Monoclinic Tl2Ga2S2TeSe from first principles

Tl2Ga2S2TeSe was built from InGaSSe (Pmn21; itself made from InS by substitution) by replacing 50% of the Se by Te in an ordered pattern, then replacing In by Tl.

Our DFT code relaxed the cell in PBEsol, with our DFT code's soft PAW datasets, plane waves to 420 eV, Gaussian smearing of 0.1 eV. That geometry also served for the hybrid HSE06 (VASP). A copy was also relaxed with the machine-learned potential PET-MAD-S 1.6.

Computing times, on virtual CPUs of a shared AMD EPYC server
Method | k-points | One run
PBEsol (our DFT code) | 10×8×4 | 1.7 min on 1 CPU
r2SCAN (GPAW) | 10×8×4 | not given
PBEsol0 (our DFT code) | 4×4×2 | 2.1 min on 1 CPU
HSE06 (VASP) | 4×3×2 | not given
PET-MAD-S 1.6 | n/a | under 1 s on 1 CPU
One run is the wall time to compute the 8-atom cell from scratch, at fixed geometry with those k-points, plus any analysis of its bands, orbitals and charges, which differs between methods. Semilocal runs correct the energies, forces and stresses of PBEsol0 (our DFT code) for a coarse k-mesh, and a single run's time leaves them out.

A machine-learned potential finds that this structure, once disturbed, distorts and gains at least 94 meV per atom. Spin-orbit coupling is left out of the properties listed below, though the crystal holds Te and Tl. The formation energy's elemental references include the S8 molecule.

Monoclinic, Pm (No. 6), with a = 4.578 Å, b = 4.039 Å, c = 10.637 Å, β = 90.3°
S 1b (0.226, 1/2, 0.8335), 1a (0.773, 0, 0.3401)
Ga 1b (0.396, 1/2, 0.6351), 1a (0.635, 0, 0.1349)
Te 1b (0.264, 1/2, 0.1310)
Se 1a (0.716, 0, 0.6330)
Tl 1b (0.156, 1/2, 0.4018), 1a (0.835, 0, 0.8905)

At 0 K, PBEsol finds no imaginary vibration at the zone centre.

Property | Method and value
Band gap (eV) | PBEsol gives 0.23, HSE06 gives 0.84
Formation energy (eV/atom) | PBEsol gives −0.302, PET-MAD-S 1.6 gives −0.419
Volume per atom (Å³) | PBEsol gives 24.58, PET-MAD-S 1.6 gives 26.78
Bulk modulus (GPa) | PBEsol gives 28, PET-MAD-S 1.6 gives 21

r2SCAN in the program GPAW disagrees on the band gap, giving 1.29 eV. r2SCAN in the program VASP has no result, as it relaxes the parent to another structure. MS-B86bl in the program VASP has no result, as its relaxation didn't settle in 14 steps.